Computed properties of ScAgSe2 (P3m1)

This crystal was derived from YAgS2 (P3m1) by replacing Y by Sc, then replacing S by Se.

How was it computed?
We optimised the atoms and lattice with plane-wave HSE06 in our DFT code, keeping the symmetry. We then ran RPA@r2SCAN (VASP) on the result. For comparison we relaxed it with r2SCAN (our DFT code) and the machine-learned potential MACE-MPA-0.

Computing times, on virtual CPUs of a shared AMD EPYC server
Method | k-points | One run
HSE06 (our DFT code) | 6×6×3 | 67 s on 1 CPU
HSE06 (VASP) | 6×6×3 | not given
r2SCAN (our DFT code) | 9×9×4 | 31 s on 1 CPU
MS-PBEl (VASP) | 9×9×4 | not given
DD-RSH-CAM+SOC (our DFT code) | 5×5×3 | 4.1 min on 2 CPUs
RPA@r2SCAN (VASP) | n/a | not given
MACE-MPA-0 | n/a | under 1 s on 1 CPU
One run is the wall time to compute the 4-atom cell from scratch, at fixed geometry with those k-points, plus any analysis of its bands, orbitals and charges, which differs between methods. One run of DD-RSH-CAM+SOC (our DFT code) leaves out the run for its permittivity. Semilocal runs correct the energies, forces and stresses of HSE06 (our DFT code) and HSE06 (VASP) for a coarse k-mesh, and a single run's time leaves them out. The RPA's time for a cell covers about twenty starts of its program, on the primitive cell and several k-meshes, which count as one run.

The RPA's numerical error is about 5 meV per atom in a crystal with a clear gap and 15 in one without, or at times three times that, so it doesn't resolve smaller differences.

Where are the atoms?
The crystal is trigonal (P3m1). Its primitive cell in fractional coordinates:
a, b, c = 3.954, 3.954, 7.083 Å; α, β, γ = 90°, 90°, 120°
Se 0 0 0.6197
Se 0.6667 0.3333 0.2016
Sc 0.3333 0.6667 0.4212
Ag 0 0 0.9812

Sc has 6 Se at 2.68 to 2.76 Å; Ag has 4 Se at 2.56 to 2.77 Å.

What does the calculation predict?
Band gap (eV): HSE06 gives 2.10, r2SCAN gives 1.44
Formation energy (eV/atom): HSE06 gives −1.293, r2SCAN gives −1.270, RPA@r2SCAN gives −1.234, MACE-MPA-0 gives −1.081
Volume per atom (Å³): HSE06 gives 23.98, r2SCAN gives 23.83, MACE-MPA-0 gives 24.43
Bulk modulus (GPa): HSE06 gives 61, r2SCAN gives 63, MACE-MPA-0 gives 56
Harmonic-mean electron mass (m_e): r2SCAN gives 0.889
Harmonic-mean hole mass (m_e): r2SCAN gives 0.36

In HSE06 the gap is indirect; the valence edge is mainly Se p.

What is known of its stability?
At 0 K, PBEsol in our DFT code finds no imaginary vibration at the zone centre.